Relaxed structures: TiZr3O8

Hydrostatic pressure was applied to TiZr3O8. The atoms and the lattice relaxed at each pressure.

TiZr3O8 (I4/mmm), unstable to distortion according to a learned potential, relaxed in r2SCAN+rVV10:
{"group": "I4/mmm", "cell": {"a": 5.013, "c": 10.018}, "sites": [["O", "16m", 0.2446, 0.2446, 0.1227], ["Ti", "2a", 0, 0, 0], ["Zr", "2b", 0, 0, 0.5], ["Zr", "4d", 0, 0.5, 0.25]]}

TiZr3O8 (I4/mmm), at 2 GPa, relaxed in r2SCAN:
{"group": "I4/mmm", "cell": {"a": 5.01, "c": 10.014}, "sites": [["O", "16m", 0.2446, 0.2446, 0.1227], ["Ti", "2a", 0, 0, 0], ["Zr", "2b", 0, 0, 0.5], ["Zr", "4d", 0, 0.5, 0.25]]}

TiZr3O8 (I4/mmm), at 2 GPa, relaxed in PBE:
{"group": "I4/mmm", "cell": {"a": 5.038, "c": 10.07}, "sites": [["O", "16m", 0.2448, 0.2448, 0.1228], ["Ti", "2a", 0, 0, 0], ["Zr", "2b", 0, 0, 0.5], ["Zr", "4d", 0, 0.5, 0.25]]}

TiZr3O8 (I4/mmm), at 4 GPa, relaxed in r2SCAN:
{"group": "I4/mmm", "cell": {"a": 4.998, "c": 9.989}, "sites": [["O", "16m", 0.2445, 0.2445, 0.1226], ["Ti", "2a", 0, 0, 0], ["Zr", "2b", 0, 0, 0.5], ["Zr", "4d", 0, 0.5, 0.25]]}

TiZr3O8 (I4/mmm), at 4 GPa, relaxed in PBE:
{"group": "I4/mmm", "cell": {"a": 5.025, "c": 10.043}, "sites": [["O", "16m", 0.2448, 0.2448, 0.1228], ["Ti", "2a", 0, 0, 0], ["Zr", "2b", 0, 0, 0.5], ["Zr", "4d", 0, 0.5, 0.25]]}

TiZr3O8 (I4/mmm), at 6 GPa, relaxed in r2SCAN:
{"group": "I4/mmm", "cell": {"a": 4.986, "c": 9.965}, "sites": [["O", "16m", 0.2445, 0.2445, 0.1226], ["Ti", "2a", 0, 0, 0], ["Zr", "2b", 0, 0, 0.5], ["Zr", "4d", 0, 0.5, 0.25]]}

TiZr3O8 (I4/mmm), at 6 GPa, relaxed in PBE:
{"group": "I4/mmm", "cell": {"a": 5.012, "c": 10.016}, "sites": [["O", "16m", 0.2447, 0.2447, 0.1227], ["Ti", "2a", 0, 0, 0], ["Zr", "2b", 0, 0, 0.5], ["Zr", "4d", 0, 0.5, 0.25]]}

TiZr3O8 (I4/mmm), at 6 GPa, relaxed in r2SCAN+rVV10:
{"group": "I4/mmm", "cell": {"a": 4.976, "c": 9.946}, "sites": [["O", "16m", 0.2444, 0.2444, 0.1226], ["Ti", "2a", 0, 0, 0], ["Zr", "2b", 0, 0, 0.5], ["Zr", "4d", 0, 0.5, 0.25]]}
